Relaxed structures from a DFT study of interstitial Cr in Pb2ZrTiO6 (R3m)

They can include metastable forms and reference structures, such as a clean host or a free molecule. Learned potentials proposed many of the starting structures, and made any amorphous part.

A periodic cell (1 Cr, 78 O, 26 Pb, 13 Ti and 13 Zr atoms, charge +3, atomic moments summing to 2.7 μB), relaxed in r2SCAN:
131
Lattice="11.4679 -3.3105 4.7477 8.6009 1.6552 -9.4954 2.867 8.2762 9.4954" pbc="T T T"
O 9.931 2.512 -7.583
Ti 8.629 1.634 -6.25
O 15.696 0.733 -5.272
O 12.942 0.763 -5.313
O 7.158 0.882 -5.304
O 10.056 0.891 -5.272
O 8.581 3.342 -5.308
Pb 11.589 3.277 -4.796
Zr 11.407 -0.001 -3.894
Zr 17.284 0.004 -3.862
Zr 8.702 4.92 -3.877
O 15.706 -0.864 -2.879
O 13.049 -0.779 -2.896
O 5.794 1.773 -2.897
O 11.608 1.765 -2.853
O 7.072 4.183 -2.857
O 12.819 4.189 -2.875
O 18.746 -0.851 -2.833
O 17.258 1.783 -2.819
O 10.167 4.071 -2.833
Pb 8.47 1.513 -2.476
Pb 14.204 1.597 -2.451
Pb 11.601 6.471 -2.482
Ti 14.339 -1.703 -1.469
Ti 5.726 3.267 -1.455
Ti 11.427 3.283 -1.494
Ti 17.204 3.283 -1.537
O 8.648 0.02 -0.558
O 14.355 0.041 -0.577
O 4.276 2.48 -0.575
O 7.172 2.459 -0.57
O 12.99 2.571 -0.57
O 11.514 4.976 -0.554
O 12.837 7.508 -0.588
O 2.807 0.012 -0.548
O 10.083 2.504 -0.51
O 9.996 7.444 -0.473
O 15.85 2.598 -0.398
O 18.617 2.619 -0.393
Pb 17.23 -0.255 -0.17
Pb 11.345 -0.107 -0.064
Pb 14.314 4.769 -0.114
Pb 5.741 -0.008 -0.045
Pb 8.622 4.954 -0.035
Zr 2.888 1.633 0.875
Zr 8.597 1.645 0.878
Zr 14.253 1.591 0.868
Zr 11.506 6.601 0.883
Pb 17.215 2.7 1.732
O 11.412 -1.545 1.896
O 4.386 0.788 1.91
O 7.092 0.797 1.935
O 10.13 0.839 1.89
O 12.786 0.811 1.948
O 15.9 0.867 1.872
O 2.844 3.428 1.866
O 8.603 3.425 1.882
O 14.286 3.415 1.88
O 20.132 3.409 1.888
O 7.284 5.786 1.859
O 9.972 5.772 1.903
O 13.079 5.809 1.872
O 11.492 8.384 1.903
O 15.812 5.767 1.975
O 18.606 5.757 1.958
Pb 14.308 -1.866 2.271
Pb 8.596 -1.732 2.328
Pb 11.411 3.155 2.273
Pb 5.789 3.352 2.305
Pb 8.664 8.212 2.275
Pb 14.413 8.199 2.299
Cr 17.209 5.003 3.071
Ti 5.754 0.031 3.213
Ti 11.486 -0.041 3.249
Ti 14.243 4.949 3.211
Ti 8.641 4.961 3.244
Ti 20.198 4.951 3.245
O 12.838 -0.832 4.24
O 9.955 -0.728 4.186
O 5.697 1.648 4.21
O 17.176 1.598 4.237
O 11.393 1.674 4.203
O 4.324 4.168 4.164
O 7.159 4.183 4.174
O 10.021 4.165 4.22
O 12.9 4.162 4.208
O 15.812 4.221 4.167
O 18.598 4.229 4.173
O 8.625 6.643 4.191
O 14.273 6.637 4.183
O 20.15 6.642 4.184
Pb 8.762 1.599 4.668
Pb 14.449 1.593 4.682
Pb 5.682 6.559 4.691
Pb 11.465 6.569 4.691
Pb 17.238 7.02 4.841
Zr 5.796 3.294 5.618
Zr 11.537 3.282 5.626
Zr 17.232 3.329 5.612
Zr 8.589 8.215 5.639
O 9.949 2.509 6.641
O 15.693 2.459 6.604
O 5.668 5.101 6.614
O 11.403 5.09 6.62
O 4.39 7.491 6.629
O 10.181 7.51 6.641
O 7.268 2.485 6.703
O 13.029 2.496 6.663
O 17.153 5.06 6.716
O 12.832 7.416 6.66
O 7.048 7.48 6.675
Pb 8.753 4.768 6.93
Pb 11.611 -0.15 7.01
Pb 14.43 4.892 7.024
Ti 14.359 1.654 7.981
Ti 5.718 6.586 7.992
Ti 11.502 6.599 7.987
O 12.909 0.861 8.932
O 14.407 3.335 8.927
O 8.668 3.382 8.88
O 12.932 5.842 8.928
O 10.042 5.866 8.929
O 7.1 5.831 8.98
O 15.754 5.871 8.964
O 18.669 5.879 8.974
Pb 11.403 3.128 9.424
Pb 2.953 8.203 9.435
Zr 8.597 5.046 10.202
Zr 14.296 4.936 10.365
O 8.599 6.755 11.329
O 12.765 4.13 11.391

A periodic cell (1 Cr, 36 O, 12 Pb, 6 Ti and 6 Zr atoms, charge +5, atomic moments summing to 0.9 μB), relaxed in r2SCAN:
61
Lattice="5.7339 -6.621 -4.7477 -2.867 8.2762 -4.7477 5.7339 6.621 4.7477" pbc="T T T"
O 4.269 2.361 -7.491
Ti 2.752 1.675 -6.244
O 5.933 -1.651 -5.296
O 4.297 0.757 -5.288
O 1.452 5.719 -5.284
O 7.249 5.859 -5.285
O 2.808 3.197 -5.185
O 4.431 5.748 -5.22
Pb 5.619 3.186 -4.83
Zr 2.971 4.947 -4.113
Zr 5.646 -0.064 -3.855
Zr 8.488 4.877 -3.852
O 5.862 1.69 -2.884
O 4.314 3.926 -2.867
O 8.681 6.703 -2.888
O 4.266 -1.011 -2.811
O 7.35 -0.82 -2.825
O 0.137 1.841 -2.813
Pb -0.585 6.847 -2.812
O 4.236 8.897 -2.823
O 1.532 9.014 -2.809
O 7.222 9.007 -2.81
Pb 5.402 -3.309 -2.656
O 7.024 4.124 -2.747
O 2.81 6.515 -2.685
O 1.442 4.344 -2.632
Pb 8.352 1.562 -2.51
Pb 2.824 1.751 -2.429
Pb 5.636 6.654 -2.436
Cr 1.537 5.743 -1.633
Ti 2.925 8.402 -1.583
Ti 2.802 -1.667 -1.49
Ti 8.573 -1.622 -1.458
Ti -0.124 3.211 -1.48
Ti 5.681 3.319 -1.52
O 1.474 7.197 -0.643
O 7.207 7.24 -0.58
O 8.718 0.006 -0.533
O 4.323 2.337 -0.542
O 7.124 2.427 -0.534
O 1.458 2.478 -0.536
O 4.312 7.465 -0.5
O 2.886 9.877 -0.478
O 2.932 -0.095 -0.427
O 10.087 2.515 -0.385
O 5.545 4.874 -0.44
O 4.383 12.364 -0.414
Pb 11.223 -0.052 -0.161
Pb 5.481 0.134 -0.175
Pb 5.555 10.103 -0.167
Pb 8.471 5.054 -0.101
Pb 3.201 4.894 0.192
Zr 2.783 1.662 0.867
Zr 8.495 1.656 0.854
Zr 5.76 6.762 0.882
O 3.061 3.442 1.868
O 4.321 5.737 1.928
O 7.254 5.699 1.929
O 8.644 3.298 2.01
O 4.411 10.747 1.952
Pb 5.659 3.476 2.264

A periodic cell (1 Cr, 36 O, 12 Pb, 6 Ti and 6 Zr atoms, charge +6), relaxed in HSE06:
61
Lattice="5.7339 -6.621 -4.7477 -2.867 8.2762 -4.7477 5.7339 6.621 4.7477" pbc="T T T"
O 4.05 2.493 -7.658
Pb 2.774 4.757 -7.261
Ti 2.916 1.59 -6.214
O 7.382 5.952 -5.412
O 5.638 -1.661 -5.291
O 4.235 0.842 -5.267
O 2.751 3.296 -5.254
O 1.467 5.839 -5.312
O 4.407 5.77 -5.169
Pb 3.151 -1.72 -5.051
Pb 5.844 3.119 -4.94
Pb 0.184 3.282 -4.885
Zr 5.858 -0.049 -3.881
Zr 2.927 4.93 -3.856
Zr 8.573 4.856 -3.849
O 4.184 -0.785 -2.885
O 5.654 1.75 -2.859
O 1.218 4.234 -2.892
O 6.888 4.228 -2.946
O 8.398 6.719 -2.873
O 4.026 9.233 -2.868
O 7.316 -0.855 -2.759
O 2.757 6.738 -2.84
O 1.398 9.083 -2.844
O 7.14 9.165 -2.813
Pb 3.135 1.649 -2.648
O 4.14 4.002 -2.599
Pb 5.898 6.516 -2.635
Pb 0.139 6.477 -2.508
Pb 8.736 1.627 -2.421
Ti 3.124 -1.626 -1.617
Ti 0.073 3.271 -1.587
Ti 8.433 -1.703 -1.546
Ti 5.791 3.335 -1.53
Ti 2.833 8.183 -1.474
O 2.964 -0.011 -0.589
O 1.545 2.621 -0.611
O 7.276 2.592 -0.646
O 5.697 5.003 -0.574
O 1.35 7.477 -0.565
O 2.647 9.937 -0.562
O 4.137 12.549 -0.633
O 8.707 -0.035 -0.483
O 10.185 2.358 -0.488
O 4.19 7.485 -0.484
O 7.152 7.505 -0.54
O 4.477 2.52 -0.314
Pb 3.007 4.686 -0.311
Pb 5.651 -0.122 -0.109
Pb 11.105 0.259 0.165
Zr 5.721 6.741 0.624
Zr 2.717 1.545 0.74
Zr 8.453 1.738 0.873
O 5.73 8.419 1.828
Pb 5.359 2.7 1.901
O 2.988 3.374 1.941
O 8.673 3.482 1.873
O 4.538 5.699 2.123
O 7.006 5.704 2.091
O 4.197 10.67 2.058
Cr 5.829 5.004 3.094

A periodic cell (1 Cr, 36 O, 12 Pb, 6 Ti and 6 Zr atoms, charge +5, net moment 1 μB), relaxed in HSE06:
61
Lattice="5.7339 -6.621 -4.7477 -2.867 8.2762 -4.7477 5.7339 6.621 4.7477" pbc="T T T"
O 1.655 2.518 -7.663
O 3.043 0.13 -7.57
O 4.283 2.527 -7.563
Pb 2.917 4.791 -7.237
Ti 2.881 1.593 -6.192
O 5.778 -1.637 -5.28
O 4.366 0.938 -5.253
O 2.964 3.327 -5.297
O 4.252 5.884 -5.275
O 7.224 5.93 -5.31
O 1.315 5.785 -5.198
Pb 5.562 3.159 -4.868
Pb 2.948 8.132 -4.845
Zr 5.638 -0.041 -3.876
Zr 2.761 4.9 -3.867
Zr 8.513 4.929 -3.835
O 7.305 -0.763 -2.875
O 4.46 4.187 -2.907
O -1.231 4.273 -2.923
O 4.265 9.129 -2.854
O 4.162 -0.845 -2.764
O 5.803 1.767 -2.828
O 2.955 6.72 -2.833
O 1.636 9.216 -2.828
O 7.193 4.092 -2.677
Pb 8.326 1.573 -2.599
O 1.51 4.032 -2.629
Pb 5.491 6.435 -2.597
Pb -0.177 6.516 -2.512
Pb 2.671 1.656 -2.431
Ti 8.398 -1.67 -1.554
Ti -0.104 3.288 -1.589
Ti 3.014 -1.623 -1.549
Ti 5.628 3.331 -1.533
Ti 2.792 8.209 -1.452
O 4.06 12.585 -0.66
O 8.456 0.042 -0.596
O 4.179 2.596 -0.589
O 9.906 2.625 -0.605
O 5.703 5.028 -0.591
O 2.786 -0.02 -0.484
O 1.246 2.361 -0.474
O 1.473 7.499 -0.479
O 4.291 7.497 -0.541
O 7.255 7.49 -0.481
O 3.02 9.944 -0.51
O 6.986 2.586 -0.335
Pb 2.575 4.88 -0.271
Pb 8.426 4.702 -0.209
Pb 5.508 9.884 -0.177
Pb 0.256 0.286 0.182
Zr 5.749 6.731 0.661
Zr 8.706 1.588 0.776
Zr 2.966 1.715 0.876
O 5.696 8.441 1.833
Pb 6.013 2.728 1.883
O 8.489 3.39 1.92
O 2.748 3.475 1.893
O 7.006 5.756 2.047
O 4.465 5.72 2.116
Cr 5.663 5.029 3.119

A periodic cell (1 Cr, 36 O, 12 Pb, 6 Ti and 6 Zr atoms, charge +4, net moment 2 μB), relaxed in HSE06:
61
Lattice="5.7339 -6.621 -4.7477 -2.867 8.2762 -4.7477 5.7339 6.621 4.7477" pbc="T T T"
O 4.187 2.388 -7.593
Cr 1.337 4.063 -6.387
Ti 2.935 1.531 -6.257
O 2.656 3.306 -5.333
O 1.333 5.598 -5.333
O 7.104 5.655 -5.327
O 4.292 5.764 -5.309
O 5.651 -1.71 -5.228
O 4.223 0.78 -5.243
Pb 3.076 -1.605 -4.824
Pb 5.767 3.471 -4.821
Zr 2.855 4.964 -3.87
Zr 8.569 5.057 -3.875
Zr 5.755 0.095 -3.847
O 4.207 -0.918 -2.857
O 4.293 4.003 -2.9
O 7.04 4.087 -2.87
O 2.725 6.682 -2.851
O 4.176 8.973 -2.925
O 7.173 -0.943 -2.818
O 5.631 1.738 -2.778
O 1.335 4.068 -2.756
O 8.452 6.771 -2.843
O 1.503 9.08 -2.796
Pb 6.255 -2.941 -2.701
O 7.115 9.212 -2.725
Pb 3.01 1.828 -2.488
Pb 8.716 1.757 -2.529
Pb 0.181 6.571 -2.441
Pb 5.758 6.692 -2.414
Ti 2.79 -1.554 -1.51
Ti 8.71 -1.623 -1.494
Ti 5.746 3.326 -1.525
Ti 2.85 8.274 -1.509
Ti 0.051 3.328 -1.447
O 4.203 2.542 -0.557
O 9.957 2.47 -0.598
O 5.577 4.97 -0.587
O 7.172 7.365 -0.553
O 2.86 -0.058 -0.495
O 8.617 -0.062 -0.534
O 1.298 2.392 -0.474
O 7.059 2.497 -0.508
O 1.418 7.454 -0.542
O 4.297 7.497 -0.532
O 2.983 9.901 -0.516
O 4.233 12.484 -0.546
Pb 5.753 -0.024 -0.052
Pb 0.116 0.141 -0.077
Pb 3.068 4.951 -0.141
Pb 5.368 9.713 0.136
Zr 8.481 1.607 0.686
Zr 2.911 1.605 0.888
Zr 5.812 6.535 0.853
O 5.581 8.327 1.85
O 2.723 3.39 1.86
O 7.243 5.605 1.904
O 4.223 5.669 1.892
O 4.304 10.662 1.863
O 8.661 3.202 2.042
Pb 5.818 3.285 2.326

A periodic cell (1 Cr, 36 O, 12 Pb, 6 Ti and 6 Zr atoms, charge +3, net moment 3 μB), relaxed in HSE06:
61
Lattice="5.7339 -6.621 -4.7477 -2.867 8.2762 -4.7477 5.7339 6.621 4.7477" pbc="T T T"
O 4.216 2.359 -7.588
Cr 1.336 4.073 -6.399
Ti 2.921 1.559 -6.244
O 4.22 0.775 -5.252
O 2.716 3.267 -5.315
O 1.322 5.669 -5.311
O 7.102 5.672 -5.318
O 4.298 5.775 -5.308
O 5.65 -1.713 -5.224
Pb 3.063 -1.616 -4.798
Pb 5.74 3.478 -4.821
Zr 5.744 0.088 -3.864
Zr 2.831 4.948 -3.884
Zr 8.561 5.044 -3.866
O 4.192 -0.893 -2.861
O 4.296 4.02 -2.896
O 7.033 4.069 -2.866
O 2.731 6.677 -2.852
O 4.191 8.956 -2.919
O 7.17 -0.942 -2.828
O 5.608 1.736 -2.789
O 1.318 4.065 -2.755
O 8.467 6.743 -2.838
O 1.518 9.073 -2.81
O 7.139 9.14 -2.78
Pb 6.259 -2.952 -2.736
Pb 8.713 1.748 -2.505
Pb 3.043 1.802 -2.505
Pb 0.175 6.582 -2.458
Pb 5.78 6.726 -2.42
Ti 2.807 -1.57 -1.497
Ti 8.702 -1.62 -1.493
Ti 5.751 3.323 -1.518
Ti 2.853 8.271 -1.503
Ti 0.049 3.319 -1.44
O 8.607 -0.042 -0.567
O 9.946 2.476 -0.596
O 4.195 2.553 -0.555
O 5.591 4.959 -0.575
O 2.867 -0.039 -0.514
O 7.06 2.47 -0.53
O 7.159 7.369 -0.547
O 1.411 7.456 -0.546
O 4.286 7.479 -0.536
O 2.982 9.9 -0.53
O 4.225 12.488 -0.537
O 1.288 2.41 -0.448
Pb 3.095 4.948 -0.16
Pb 5.771 -0.058 -0.052
Pb 0.098 0.134 -0.025
Pb 5.377 9.726 0.151
Zr 8.503 1.617 0.728
Zr 2.915 1.591 0.884
Zr 5.804 6.542 0.868
O 2.725 3.388 1.86
O 7.23 5.633 1.91
O 4.216 5.662 1.885
O 5.578 8.33 1.863
O 4.305 10.67 1.871
O 8.596 3.256 1.996
Pb 5.85 3.315 2.328

A periodic cell (1 Cr, 36 O, 12 Pb, 6 Ti and 6 Zr atoms, charge +2, net moment 4 μB), relaxed in HSE06:
61
Lattice="5.7339 -6.621 -4.7477 -2.867 8.2762 -4.7477 5.7339 6.621 4.7477" pbc="T T T"
O 4.241 2.376 -7.603
Cr 1.4 4.114 -6.399
Ti 2.931 1.593 -6.246
O 4.244 0.779 -5.272
O 2.796 3.263 -5.282
O 1.355 5.75 -5.282
O 7.125 5.717 -5.314
O 4.349 5.808 -5.253
O 5.632 -1.72 -5.199
Pb 3.085 -1.622 -4.823
Pb 5.729 3.509 -4.826
Pb 2.971 8.186 -4.81
Zr 5.775 0.093 -3.873
Zr 2.841 4.953 -3.898
Zr 8.571 5.039 -3.855
Pb 6.26 -2.991 -3.029
O 4.183 -0.836 -2.863
O 4.294 4.035 -2.876
O 7.015 4.119 -2.86
O 2.766 6.678 -2.852
O 4.206 8.968 -2.898
O 7.199 -0.89 -2.824
O 5.619 1.76 -2.815
O 8.494 6.744 -2.837
O 1.511 9.029 -2.822
O 7.173 9.122 -2.788
O 1.321 4.097 -2.746
Pb 8.738 1.653 -2.46
Pb 3.089 1.782 -2.516
Pb 0.147 6.608 -2.478
Pb 5.792 6.728 -2.416
Ti 2.845 -1.573 -1.5
Ti 8.648 -1.647 -1.483
Ti 0.063 3.322 -1.521
Ti 5.781 3.329 -1.519
Ti 2.834 8.276 -1.521
O 8.589 -0.018 -0.571
O 4.23 2.532 -0.569
O 9.955 2.476 -0.577
O 5.6 4.96 -0.554
O 1.409 7.436 -0.571
O 2.835 -0.018 -0.526
O 7.083 2.48 -0.537
O 7.17 7.389 -0.543
O 4.265 7.458 -0.525
O 2.913 9.895 -0.527
O 4.246 12.463 -0.533
O 1.292 2.456 -0.424
Pb 3.138 5.006 -0.168
Pb 0.125 0.114 -0.034
Pb 5.318 9.71 0.063
Zr 8.538 1.638 0.766
Zr 2.956 1.614 0.866
Zr 5.828 6.572 0.886
O 2.808 3.387 1.88
O 7.215 5.634 1.931
O 4.232 5.705 1.881
O 5.615 8.329 1.93
O 4.298 10.699 1.924
O 8.61 3.308 1.976
Pb 5.839 3.386 2.335

A periodic cell (1 Cr, 36 O, 12 Pb, 6 Ti and 6 Zr atoms, charge +5, net moment 1 μB), relaxed in DD-RSH-CAM:
61
Lattice="5.7339 -6.621 -4.7477 -2.867 8.2762 -4.7477 5.7339 6.621 4.7477" pbc="T T T"
O 1.678 2.516 -7.687
O 3.048 0.151 -7.585
O 4.299 2.536 -7.569
Pb 2.905 4.787 -7.2
Ti 2.882 1.598 -6.189
O 5.773 -1.645 -5.276
O 4.361 0.932 -5.257
O 2.964 3.326 -5.3
O 4.261 5.884 -5.284
O 7.234 5.956 -5.331
O 1.327 5.8 -5.224
Pb 5.561 3.158 -4.832
Pb 2.947 8.104 -4.819
Zr 5.623 -0.042 -3.866
Zr 2.749 4.895 -3.858
Zr 8.507 4.945 -3.848
O 7.297 -0.771 -2.871
O 4.434 4.176 -2.89
O -1.261 4.26 -2.908
O 4.269 9.129 -2.882
O 4.149 -0.843 -2.764
O 5.792 1.768 -2.833
O 2.956 6.719 -2.835
O 1.646 9.205 -2.817
O 1.466 4.046 -2.652
O 7.148 4.113 -2.732
Pb 8.3 1.568 -2.574
Pb 5.481 6.411 -2.592
Pb -0.192 6.497 -2.484
Pb 2.685 1.646 -2.386
Ti 8.405 -1.667 -1.551
Ti -0.106 3.28 -1.59
Ti 3.003 -1.62 -1.547
Ti 5.636 3.341 -1.519
Ti 2.794 8.2 -1.443
O 4.064 12.597 -0.676
O 8.453 0.04 -0.604
O 4.205 2.584 -0.575
O 9.924 2.61 -0.598
O 5.704 5.032 -0.599
O 4.298 7.493 -0.551
O 2.784 -0.014 -0.494
O 1.252 2.353 -0.494
O 1.482 7.486 -0.477
O 7.252 7.503 -0.496
O 3.025 9.942 -0.528
O 7.02 2.6 -0.38
Pb 8.431 4.675 -0.183
Pb 2.545 4.878 -0.239
Pb 5.489 9.889 -0.151
Pb 0.298 0.287 0.205
Zr 5.765 6.744 0.65
Zr 8.72 1.574 0.771
Zr 2.996 1.728 0.898
O 5.686 8.452 1.817
Pb 6.036 2.705 1.898
O 8.487 3.396 1.891
O 2.753 3.485 1.893
O 7 5.769 2.044
O 4.472 5.731 2.11
Cr 5.665 5.051 3.104

A periodic cell (1 Cr, 36 O, 12 Pb, 6 Ti and 6 Zr atoms, charge +4, net moment 2 μB), relaxed in DD-RSH-CAM:
61
Lattice="5.7339 -6.621 -4.7477 -2.867 8.2762 -4.7477 5.7339 6.621 4.7477" pbc="T T T"
O 4.181 2.395 -7.591
Cr 1.334 4.062 -6.394
Ti 2.929 1.527 -6.258
O 1.332 5.589 -5.351
O 2.644 3.306 -5.348
O 7.111 5.672 -5.328
O 4.299 5.76 -5.322
O 5.644 -1.712 -5.245
O 4.22 0.784 -5.249
Pb 3.096 -1.596 -4.803
Pb 5.768 3.481 -4.795
Zr 2.843 4.957 -3.859
Zr 8.563 5.063 -3.866
Zr 5.75 0.1 -3.844
O 4.205 -0.912 -2.857
O 4.291 4.003 -2.903
O 7.03 4.095 -2.871
O 2.728 6.683 -2.86
O 4.166 8.978 -2.934
O 7.172 -0.95 -2.83
O 5.64 1.748 -2.79
O 1.322 4.066 -2.76
O 8.467 6.77 -2.838
O 1.505 9.066 -2.809
Pb 6.277 -2.935 -2.692
O 7.108 9.218 -2.728
Pb 3.015 1.833 -2.467
Pb 8.73 1.763 -2.516
Pb 0.187 6.572 -2.419
Pb 5.759 6.69 -2.393
Ti 2.784 -1.555 -1.509
Ti 8.713 -1.618 -1.49
Ti 5.745 3.319 -1.521
Ti 2.846 8.274 -1.509
Ti 0.046 3.324 -1.447
O 4.209 2.534 -0.56
O 9.959 2.464 -0.608
O 5.58 4.965 -0.588
O 1.418 7.449 -0.55
O 7.17 7.359 -0.557
O 4.299 7.5 -0.552
O 4.233 12.474 -0.553
O 2.849 -0.061 -0.501
O 8.616 -0.056 -0.545
O 1.3 2.4 -0.483
O 7.069 2.495 -0.526
O 2.978 9.901 -0.535
Pb 0.127 0.158 -0.053
Pb 3.085 4.951 -0.121
Pb 5.746 -0.031 -0.026
Pb 5.353 9.706 0.144
Zr 8.478 1.604 0.686
Zr 2.907 1.597 0.895
Zr 5.814 6.528 0.863
O 5.584 8.324 1.837
O 2.726 3.388 1.858
O 7.248 5.61 1.908
O 4.218 5.668 1.89
O 4.295 10.651 1.85
O 8.668 3.199 2.035
Pb 5.82 3.291 2.35

A periodic cell (1 Cr, 36 O, 12 Pb, 6 Ti and 6 Zr atoms, charge +3, net moment 3 μB), relaxed in DD-RSH-CAM:
61
Lattice="5.7339 -6.621 -4.7477 -2.867 8.2762 -4.7477 5.7339 6.621 4.7477" pbc="T T T"
O 4.207 2.379 -7.593
Cr 1.337 4.072 -6.405
Ti 2.924 1.556 -6.239
O 2.711 3.267 -5.32
O 1.329 5.669 -5.323
O 7.112 5.69 -5.319
O 4.31 5.768 -5.321
O 5.639 -1.713 -5.238
O 4.225 0.784 -5.25
Pb 3.074 -1.617 -4.776
Pb 5.737 3.487 -4.794
Pb 2.895 8.207 -4.771
Zr 5.749 0.094 -3.86
Zr 2.824 4.941 -3.878
Zr 8.556 5.058 -3.859
O 4.194 -0.882 -2.863
O 4.286 4.012 -2.902
O 7.023 4.088 -2.873
O 2.728 6.673 -2.866
O 4.176 8.963 -2.928
O 7.171 -0.948 -2.839
O 5.619 1.747 -2.804
O 1.307 4.068 -2.764
O 8.481 6.75 -2.832
O 1.507 9.05 -2.822
O 7.129 9.139 -2.788
Pb 6.29 -2.945 -2.717
Pb 3.047 1.797 -2.481
Pb 8.718 1.752 -2.488
Pb 0.174 6.584 -2.433
Pb 5.772 6.728 -2.394
Ti 2.804 -1.569 -1.493
Ti 8.71 -1.617 -1.492
Ti 5.752 3.321 -1.522
Ti 2.847 8.273 -1.505
Ti 0.045 3.321 -1.442
O 8.603 -0.044 -0.571
O 4.207 2.54 -0.567
O 9.953 2.47 -0.606
O 5.586 4.954 -0.575
O 1.412 7.446 -0.559
O 7.162 7.361 -0.553
O 4.284 7.48 -0.553
O 2.856 -0.043 -0.511
O 1.29 2.421 -0.459
O 7.07 2.479 -0.548
O 2.967 9.896 -0.543
O 4.231 12.472 -0.547
Pb 3.108 4.949 -0.138
Pb 0.094 0.148 -0.005
Pb 5.367 9.726 0.165
Zr 8.495 1.613 0.72
Zr 2.92 1.592 0.885
Zr 5.812 6.537 0.874
O 2.737 3.384 1.858
O 7.233 5.631 1.915
O 4.215 5.667 1.881
O 5.578 8.326 1.853
O 4.285 10.652 1.86
O 8.603 3.253 1.981
Pb 5.858 3.308 2.354

A periodic cell (1 Cr, 36 O, 12 Pb, 6 Ti and 6 Zr atoms, charge +2, net moment 4 μB), relaxed in DD-RSH-CAM:
61
Lattice="5.7339 -6.621 -4.7477 -2.867 8.2762 -4.7477 5.7339 6.621 4.7477" pbc="T T T"
O 4.231 2.386 -7.606
Cr 1.393 4.108 -6.409
Ti 2.932 1.588 -6.237
O 4.248 0.785 -5.274
O 2.789 3.254 -5.286
O 1.346 5.747 -5.29
O 7.128 5.727 -5.315
O 4.354 5.803 -5.269
O 5.63 -1.724 -5.212
Pb 3.098 -1.626 -4.794
Pb 5.718 3.52 -4.803
Pb 2.959 8.166 -4.79
Zr 5.77 0.104 -3.87
Zr 2.828 4.946 -3.891
Zr 8.565 5.045 -3.843
Pb 6.287 -2.978 -3.023
O 4.187 -0.84 -2.864
O 4.286 4.031 -2.883
O 7.004 4.128 -2.863
O 2.762 6.678 -2.864
O 4.194 8.97 -2.912
O 7.199 -0.899 -2.842
O 5.626 1.768 -2.82
O 8.509 6.747 -2.834
O 1.509 9.02 -2.825
O 7.159 9.114 -2.803
O 1.314 4.096 -2.744
Pb 3.1 1.783 -2.498
Pb 0.151 6.605 -2.457
Pb 8.75 1.662 -2.447
Pb 5.794 6.734 -2.396
Ti 2.84 -1.57 -1.491
Ti 8.651 -1.647 -1.479
Ti 0.058 3.318 -1.514
Ti 5.781 3.328 -1.518
Ti 2.83 8.279 -1.524
O 8.58 -0.017 -0.589
O 4.237 2.526 -0.572
O 7.094 2.485 -0.559
O 9.958 2.467 -0.585
O 5.605 4.958 -0.555
O 1.412 7.43 -0.576
O 2.839 -0.021 -0.524
O 7.17 7.382 -0.549
O 4.267 7.463 -0.548
O 2.918 9.895 -0.545
O 4.243 12.459 -0.543
O 1.293 2.465 -0.433
Pb 3.172 5.016 -0.147
Pb 0.117 0.131 -0.004
Pb 5.302 9.708 0.088
Zr 8.527 1.633 0.755
Zr 2.96 1.606 0.871
Zr 5.833 6.568 0.899
O 2.807 3.387 1.873
O 7.226 5.644 1.935
O 4.232 5.706 1.877
O 5.618 8.331 1.916
O 4.291 10.691 1.909
O 8.604 3.304 1.957
Pb 5.846 3.389 2.354

A periodic cell (36 O, 12 Pb, 6 Ti and 6 Zr atoms), relaxed in DD-RSH-CAM:
60
Lattice="5.7339 -6.621 -4.7477 -2.867 8.2762 -4.7477 5.7339 6.621 4.7477" pbc="T T T"
O 4.165 2.41 -7.621
Pb 2.757 4.913 -7.149
Ti 2.888 1.625 -6.248
O 1.407 5.781 -5.352
O 7.132 5.779 -5.35
O 5.702 -1.677 -5.346
O 4.23 0.826 -5.31
O 2.813 3.296 -5.341
O 4.288 5.787 -5.332
Pb 2.921 -1.656 -4.743
Pb 0.015 3.281 -4.732
Pb 5.733 3.284 -4.731
Pb 2.78 8.241 -4.739
Pb 8.498 8.25 -4.737
Zr 5.774 -0.027 -3.884
Zr 2.876 4.931 -3.873
Zr 8.597 4.94 -3.878
O 7.255 -0.907 -2.885
O 4.217 -0.844 -2.91
O 5.693 1.734 -2.894
O 1.297 4.122 -2.897
O 4.36 4.074 -2.888
O 7.055 4.08 -2.903
O 2.765 6.703 -2.898
O 8.496 6.703 -2.887
O 4.182 9.019 -2.879
O 1.491 9.085 -2.908
O 7.205 9.065 -2.909
Pb 2.983 1.523 -2.435
Pb 8.674 1.653 -2.405
Pb 0.113 6.525 -2.429
Pb 5.818 6.58 -2.402
Pb 2.655 11.482 -2.434
Ti 2.806 -1.715 -1.495
Ti 8.552 -1.665 -1.491
Ti 0.011 3.27 -1.495
Ti 5.735 3.284 -1.491
Ti 2.886 8.247 -1.497
O 2.892 -0.013 -0.598
O 8.611 -0.021 -0.594
O 1.388 2.467 -0.576
O 4.309 2.471 -0.591
O 7.144 2.476 -0.587
O 10.024 2.473 -0.599
O 5.716 4.947 -0.589
O 1.406 7.44 -0.604
O 4.247 7.435 -0.576
O 7.129 7.444 -0.595
O 2.814 9.91 -0.597
O 4.31 12.417 -0.554
Pb 2.925 4.933 0.012
Zr 2.795 1.61 0.859
Zr 8.54 1.635 0.882
Zr 5.76 6.591 0.883
O 2.918 3.378 1.844
O 4.218 5.737 1.844
O 8.628 3.405 1.855
O 7.274 5.757 1.869
O 5.695 8.363 1.855
O 4.337 10.676 1.857
